Computed properties of Ta2SiGe3 (P3m1)

Ta2SiGe3 was built from Sn2SiGe3 (P3m1; itself made from Ge by substitution) by replacing Sn by Ta.

Structure relaxed by r2SCAN in our DFT code. Relaxed separately: the hybrid HSE06 (our DFT code), PBEsol (our DFT code) and the machine-learned potential PET-MAD-S 1.6.

Computing times, on virtual CPUs of a shared AMD EPYC server
Method | k-points | One run
r2SCAN (our DFT code) | 10×10×4 | 59 s on 1 CPU
r2SCAN (VASP) | 10×10×4 | not given
PBEsol (our DFT code) | 10×10×4 | 41 s on 1 CPU
MS2 (GPAW) | 10×10×4 | not given
HSE06 (our DFT code) | 10×10×4 | 60 s on 6 CPUs
PET-MAD-S 1.6 | n/a | under 1 s on 1 CPU
One run is the wall time to compute the 6-atom cell from scratch, at fixed geometry with those k-points, plus any analysis of its bands, orbitals and charges, which differs between methods.

A machine-learned potential finds that this structure, once disturbed, distorts and gains at least 581 meV per atom. HSE06 tends to make a metal's bands too wide and its moments too large, so a GGA is often nearer to measurement. The density of states is a broadened average over interpolated bands, and can be 20% or more from the value at the Fermi level itself.

Formation energy (eV/atom): r2SCAN gives 0.713, HSE06 gives 0.762, PBEsol gives 0.754, PET-MAD-S 1.6 gives 0.735
Volume per atom (Å³): r2SCAN gives 23.15, HSE06 gives 23.06, PBEsol gives 22.35, PET-MAD-S 1.6 gives 22.30
Density of states at E_F (states/eV per atom): r2SCAN gives 0.69, HSE06 gives 0.55, PBEsol gives 0.80
Highest phonon at Γ (cm⁻¹): r2SCAN gives 393, HSE06 gives 407, PBEsol gives 357, PET-MAD-S 1.6 gives 350

It has no band gap in r2SCAN, and the states at the Fermi level are mainly Ta d. It has none in HSE06 either.

At 0 K, r2SCAN finds it unstable, with imaginary vibration at the zone centre (down to 29i cm⁻¹). In r2SCAN it is unstable against its elements.

The crystal is trigonal (P3m1). Its primitive cell in extended XYZ format, in Å:
6
Lattice="3.8458 0 0 -1.9229 3.3306 0 0 0 10.8428" pbc="T T T"
Si 0 2.22 3.564
Ge 0 0 0.233
Ge 1.923 1.11 7.312
Ge 0 0 2.74
Ta 1.923 1.11 9.842
Ta 0 2.22 6.128